Cd5Li4 (I4/mmm)

This crystal was modelled from Au5Ag4 (I4/mmm) by replacing Ag by Li, then replacing Au by Cd.

Method
Structure relaxed by r2SCAN in the program VASP. Relaxed separately: PBEsol (VASP), the machine-learned potential PET-OMat-S and GAM (VASP).

Computing times, on virtual CPUs of a shared Intel Xeon server
Method | k-points | One run
r2SCAN (VASP) | 8×8×8 | 4 min on 8 CPUs
PBEsol (VASP) | 8×8×8 | 4.2 min on 1 CPU
GAM (VASP) | 8×8×8 | 3.1 min on 2 CPUs
PET-OMat-S | n/a | under 1 s on 1 CPU
One run is the wall time to compute the 9-atom cell from scratch, at fixed geometry with those k-points, plus any analysis of its bands, orbitals and charges, which differs between methods.

In a related crystal, the density of states at E_F still moved on a denser k-mesh. GAM is a nonseparable gradient functional of the Minnesota family, made for molecules, including those with transition metals. The density of states is a broadened average over interpolated bands, and can be 20% or more from the value at the Fermi level itself.

Structure
The crystal is tetragonal (I4/mmm). Its primitive cell in extended XYZ format, in Å:
9
Lattice="-4.4067 4.4067 2.2346 4.4067 -4.4067 2.2346 4.4067 4.4067 -2.2346" pbc="T T T"
Li 2.839 0 0
Li 5.975 0 0
Li 0 2.839 0
Li 0 5.975 0
Cd 0 0 0
Cd 2.905 2.905 0
Cd 1.501 1.501 2.235
Cd 1.501 -1.501 2.235
Cd -1.501 1.501 2.235

Properties
Formation energy (eV/atom): r2SCAN gives −0.213, PBEsol gives −0.209, PET-OMat-S gives −0.212, GAM gives −0.066
Volume per atom (Å³): r2SCAN gives 19.29, PBEsol gives 18.67, PET-OMat-S gives 19.91, GAM gives 21.30
Bulk modulus (GPa): PET-OMat-S gives 32
Density of states at E_F (states/eV per atom): r2SCAN gives 0.28, PBEsol gives 0.29, GAM gives 0.31

It has no band gap in r2SCAN, and the states at the Fermi level are mainly Cd p.

Stability
At 0 K, PET-OMat-S finds it unstable, with imaginary vibration in a supercell of 72 atoms (down to 28i cm⁻¹).